Tetragonal Co7Ir from first principles

Co7Ir was built from Fe7Ir (I4/mmm) by replacing Fe by Co.

How was it computed?
VASP relaxed the cell in PBEsol, with PBE PAW potentials (Co, Ir), a 450 eV cutoff, Gaussian smearing of 0.1 eV. That geometry also served for r2SCAN (GPAW) and MS0 (VASP).

Computing times, on virtual CPUs of a shared Intel Xeon server
Method | k-points | One run
PBEsol (VASP) | 9×9×9 | not given
r2SCAN (GPAW) | 9×9×9 | 12 min on 8 CPUs
MS0 (VASP) | 9×9×9 | not given
PBEsol+DMFT (w2dynamics) | 10×10×10 | not given
One run is the wall time to compute the 8-atom cell from scratch, at fixed geometry with those k-points, plus any analysis of its bands, orbitals and charges, which differs between methods. DMFT's k-points and times are for primitive cells, which can have fewer atoms, and one run covers its bands and all the iterations of its loop.

A machine-learned potential finds that this structure, once disturbed, distorts and gains at least 88 meV per atom. MS0 is the first meta-GGA “made simple”. The density of states is a broadened average over interpolated bands, and can be 20% or more from the value at the Fermi level itself. The spins were started parallel, and another order may lie lower.

Where are the atoms?
data_Co7Ir
_symmetry_space_group_name_H-M 'I4/mmm'
_symmetry_Int_Tables_number 139
_cell_length_a 4.071
_cell_length_b 4.071
_cell_length_c 10.743
_cell_angle_alpha 90
_cell_angle_beta 90
_cell_angle_gamma 90
loop_
_atom_site_label
_atom_site_fract_x
_atom_site_fract_y
_atom_site_fract_z
Co1 0 0 0
Co2 0 0 0.2487
Co3 0 0.5 0.1336
Ir1 0 0 0.5

What is known of its stability?
In PBEsol it is unstable against its elements.

What does the calculation predict?
Formation energy (eV/atom): PBEsol gives 0.140
Spin moment per atom (μB): PBEsol gives 1.62, r2SCAN gives 1.76, MS0 gives 1.72
Volume per atom (Å³): PBEsol gives 11.13
Density of states at E_F (states/eV per atom): PBEsol gives 1.23, r2SCAN gives 0.86, MS0 gives 0.81

It has no band gap in PBEsol, and the states at the Fermi level are mainly Co d. The machine-learned potential SevenNet-0 has no result, as it relaxes the crystal to another structure. Dynamical mean-field theory (PBEsol+DMFT in w2dynamics; U = 7.3 eV and J = 0.88 eV on Co d) describes the paramagnet at 600 K. Such results depend on U and J. The paramagnet is a metal whose quasiparticles are damped, so its mass enhancement is rough. It has a mass enhancement of 3.4 and unscreened d moments of up to 1.1 μB.